Relaxed structures: ScSbSe2Te

Sheets with different numbers of (001) layers were taken from layered ScSbSe2Te, stacked as in the bulk. Indices refer to the conventional cell of the ordered crystal (Cm). Each sheet stands free in vacuum, and its atoms and in-plane lattice relaxed.

ScSbSe2Te (Cm), relaxed in rVV10 (our DFT code):
{"group": "Cm", "cell": {"a": 21.523, "b": 4.042, "c": 10.864, "beta": 115.55}, "sites": [["Sb", "2a", 0.0619, 0, 0.7877], ["Sb", "2a", 0.1029, 0.5, 0.1851], ["Sb", "2a", 0.2271, 0.5, 0.7753], ["Sc", "2a", 0.2654, 0, 0.1696], ["Sc", "2a", 0.401, 0, 0.8343], ["Sc", "2a", 0.4262, 0.5, 0.1731], ["Se", "2a", 0.011, 0.5, 0.3129], ["Se", "2a", 0.1777, 0.5, 0.0095], ["Se", "2a", 0.1916, 0, 0.3306], ["Se", "2a", 0.3361, 0, 0.0003], ["Se", "2a", 0.3492, 0.5, 0.3108], ["Se", "2a", 0.4852, 0.5, 0.9854], ["Te", "2a", 0.1295, 0, 0.6001], ["Te", "2a", 0.3137, 0.5, 0.6354], ["Te", "2a", 0.4632, 0, 0.6282]]}

ScSbSe2Te (Cm), relaxed in r2SCAN+D3(BJ) (our DFT code):
{"group": "Cm", "cell": {"a": 21.192, "b": 3.972, "c": 10.816, "beta": 115.21}, "sites": [["Sb", "2a", 0.271, 0, 0.2183], ["Sb", "2a", 0.3997, 0, 0.8198], ["Sb", "2a", 0.4364, 0.5, 0.2061], ["Sc", "2a", 0.0743, 0, 0.83], ["Sc", "2a", 0.0992, 0.5, 0.1672], ["Sc", "2a", 0.2352, 0.5, 0.8323], ["Se", "2a", 0.0155, 0, 0.0165], ["Se", "2a", 0.1513, 0, 0.6923], ["Se", "2a", 0.164, 0.5, 0.0004], ["Se", "2a", 0.3126, 0.5, 0.6777], ["Se", "2a", 0.3221, 0, 0.9916], ["Se", "2a", 0.4882, 0, 0.6919], ["Te", "2a", 0.0335, 0.5, 0.3658], ["Te", "2a", 0.1872, 0, 0.3625], ["Te", "2a", 0.368, 0.5, 0.3897]]}

A sheet of ScSbSe2Te (Cm), 1 layer, relaxed in HSE06+D3 (VASP):
15
Lattice="3.9721 0 0 -1.986 10.571 0 0 0 20.1569" pbc="T T F"
Se 1.986 8.131 6.584
Se 1.986 1.166 6.71
Se 0 4.63 6.786
Sb 0 9.351 7.925
Sc 0 2.352 8.083
Sc 1.986 5.775 8.119
Se 0 6.854 9.722
Se 1.986 3.467 9.784
Se 0 0.252 9.928
Sc 1.986 1.315 11.402
Sb 1.986 8.249 11.691
Sb 0 4.682 11.835
Te 0 2.28 13.318
Te 0 9.55 13.277
Te 1.986 5.968 13.495

A sheet of ScSbSe2Te (Cm), 1 layer, relaxed in rVV10 (our DFT code):
15
Lattice="4.0455 0 0 -2.0227 10.721 0 0 0 20.1569" pbc="T T F"
Se 2.023 8.184 6.498
Se 2.023 1.23 6.667
Se 0 4.702 6.756
Sb 0 9.451 7.867
Sc 0 2.386 8.04
Sc 2.023 5.855 8.09
Se 0 6.962 9.707
Se 2.023 3.519 9.778
Se 0 0.246 9.91
Sc 2.023 1.342 11.384
Sb 2.023 8.378 11.754
Sb 0 4.753 11.908
Te 0 2.266 13.344
Te 0 9.74 13.346
Te 2.023 6.058 13.614

A sheet of ScSbSe2Te (Cm), 1 layer, relaxed in r2SCAN+D3(BJ) (our DFT code):
15
Lattice="3.9843 0 0 -1.9921 10.5886 0 0 0 20.1569" pbc="T T F"
Se 1.992 8.125 6.579
Se 1.992 1.176 6.718
Se 0 4.634 6.785
Sb 0 9.351 7.924
Sc 0 2.354 8.077
Sc 1.992 5.775 8.112
Se 0 6.862 9.714
Se 1.992 3.474 9.779
Se 0 0.256 9.926
Sc 1.992 1.325 11.396
Sb 1.992 8.271 11.695
Sb 0 4.695 11.844
Te 0 2.28 13.315
Te 0 9.582 13.283
Te 1.992 5.984 13.512

A sheet of ScSbSe2Te (Cm), 2 layers, relaxed in HSE06+D3 (VASP):
30
Lattice="3.971 0 0 -1.9855 10.5758 0 0 0 29.9641" pbc="T T F"
Se 1.986 8.152 6.517
Se 1.986 1.177 6.64
Se 0 4.645 6.712
Sb 0 9.372 7.857
Sc 0 2.368 8.012
Sc 1.986 5.789 8.046
Se 0 6.869 9.649
Se 1.986 3.479 9.71
Se 0 0.274 9.862
Sc 1.986 1.33 11.339
Sb 1.986 8.28 11.615
Sb 0 4.713 11.742
Te 0 2.306 13.243
Te 0 9.57 13.207
Te 1.986 5.992 13.398
Se 1.986 3.5 16.46
Se 0 7.118 16.612
Se -1.986 10.575 16.664
Sb 0 4.707 17.816
Sc 1.986 1.15 17.992
Sc 1.986 8.302 17.975
Se 0 2.229 19.594
Se 0 9.423 19.668
Se 1.986 6.202 19.812
Sc 0 7.268 21.278
Sb 1.986 3.629 21.569
Sb 0 0.06 21.716
Te 0 4.93 23.155
Te 1.986 8.235 23.197
Te 1.986 1.349 23.373

A sheet of ScSbSe2Te (Cm), 2 layers, relaxed in rVV10 (our DFT code):
30
Lattice="4.0479 0 0 -2.0239 10.7439 0 0 0 29.9641" pbc="T T F"
Se 2.024 8.209 6.49
Se 2.024 1.228 6.652
Se 0 4.71 6.736
Sb 0 9.476 7.856
Sc 0 2.394 8.022
Sc 2.024 5.863 8.07
Se 0 6.976 9.683
Se 2.024 3.522 9.755
Se 0 0.266 9.904
Sc 2.024 1.347 11.382
Sb 2.024 8.417 11.736
Sb 0 4.789 11.858
Te 0 2.294 13.332
Te 0 9.765 13.34
Te 2.024 6.085 13.565
Se 2.024 3.486 16.298
Se 0 7.298 16.52
Se 0 0.012 16.57
Sb 0 4.735 17.7
Sc 2.024 1.167 17.906
Sc 2.024 8.447 17.886
Se 0 2.285 19.518
Se 0 9.592 19.609
Se 2.024 6.305 19.739
Sc 0 7.406 21.201
Sb 2.024 3.716 21.581
Sb 0 0.079 21.744
Te 0 5.08 23.167
Te 2.024 8.336 23.167
Te 2.024 1.395 23.442

A sheet of ScSbSe2Te (Cm), 2 layers, relaxed in r2SCAN+D3(BJ) (our DFT code):
30
Lattice="3.9835 0 0 -1.9917 10.5968 0 0 0 29.9641" pbc="T T F"
Se 1.992 8.14 6.572
Se 1.992 1.177 6.706
Se 0 4.641 6.768
Sb 0 9.368 7.916
Sc 0 2.361 8.064
Sc 1.992 5.78 8.097
Se 0 6.868 9.697
Se 1.992 3.477 9.761
Se 0 0.274 9.92
Sc 1.992 1.331 11.397
Sb 1.992 8.298 11.678
Sb 0 4.721 11.803
Te 0 2.301 13.302
Te 0 9.594 13.277
Te 1.992 6.002 13.469
Se 1.992 3.49 16.394
Se 0 0.004 16.599
Se 0 7.152 16.566
Sb 0 4.7 17.758
Sc 1.992 1.147 17.925
Sc 1.992 8.327 17.912
Se 0 2.238 19.524
Se 0 9.454 19.604
Se 1.992 6.228 19.751
Sc 0 7.301 21.212
Sb 1.992 3.656 21.516
Sb 0 0.075 21.67
Te 0 4.967 23.101
Te 1.992 8.259 23.135
Te 1.992 1.369 23.334
